Eu5Pt2Ga3 (Cmcm)

The starting structure is that of La5Ni2Al3 (Cmcm), with La replaced by Eu, Ni replaced by Pt, and Al replaced by Ga.

VASP relaxed the atoms and the lattice in PBE+U, with PBE PAW potentials (Ga_d, Eu, Pt), a 520 eV cutoff, Gaussian smearing of 0.1 eV, U = 6 eV on Eu f and 4×4×3 k-points along the computed cell's own vectors. The spins are collinear and spin–orbit coupling is left out, so no moment has an orbital part. An atom's moment is the part within a sphere round it, so the atoms' moments needn't add up to the cell's. In a test, a search of spin orders like the one below ended with antiparallel spins for three in four known antiferromagnets, and with parallel ones for seven in eight ferromagnets.

Computing times, on virtual CPUs of a shared Intel Xeon server
Method | k-points | Work | Runs | Total CPU time
PBE+U (VASP) | 4×4×3 | 1 cell of 20 atoms, relaxed | 5 | 130 h
A total includes any relaxation, mostly from another method's geometry, and further runs for band edges, spin states, other properties or references, whose cells and meshes can differ.

The PBE+U formation energy is against the pure elements, each relaxed by the same method, and has no fitted corrections. In a test on known compounds, such values lay typically 0.05 eV per atom from measured enthalpies, and over 0.18 in one case of ten. It doesn't show whether the crystal is stable against other compounds.

The crystal is orthorhombic (Cmcm). Its 20-atom cell in extended XYZ format, in Å:
20
Lattice="7.0566 -3.7356 0 7.0566 3.7356 0 0 0 10.8179" pbc="T T T"
Ga 7.057 0.725 2.704
Ga 2.056 0 5.409
Ga 2.056 0 0
Ga 7.057 -0.725 8.113
Ga 12.057 0 5.409
Ga 12.057 0 0
Eu 8.84 0 5.409
Eu 4.143 -2.176 8.113
Eu 5.273 0 0
Eu 5.273 0 5.409
Eu 9.97 2.176 2.704
Eu 8.84 0 0
Eu 7.057 -2.63 2.704
Eu 4.143 2.176 2.704
Eu 9.97 -2.176 8.113
Eu 7.057 2.63 8.113
Pt 7.057 2.444 0.789
Pt 7.057 2.444 4.62
Pt 7.057 -2.444 6.198
Pt 7.057 -2.444 10.029

Spin moments in μB, in the same order of atoms:
PBE+U: −0.02 0.02 0.02 −0.02 0.02 0.02 6.76 6.80 6.76 6.76 6.80 6.76 6.75 6.80 6.80 6.75 −0.02 −0.02 −0.02 −0.02

Net spin moment of the 20-atom cell: PBE+U gives 72.81 μB
Formation energy: PBE+U gives −0.609 eV/atom
Volume: PBE+U gives 28.52 Å³ per atom

In PBE+U the state given has parallel spins, and no gap or one of under 0.1 eV. Its spins started with sizes of 7 μB on Eu. The crystal was first relaxed from a start with parallel spins, and two other patterns of signs were then tried at that geometry. The first state is the one given. The nearest other had antiparallel spins that don't cancel, with a net moment of 58.55 μB for this cell, and lay within 1 meV per atom of Eu of it, above or below. So small a difference leaves the true order open. The relaxation kept the symmetry of the atoms and their starting spins. Any distortions of under 0.02 Å were then averaged out.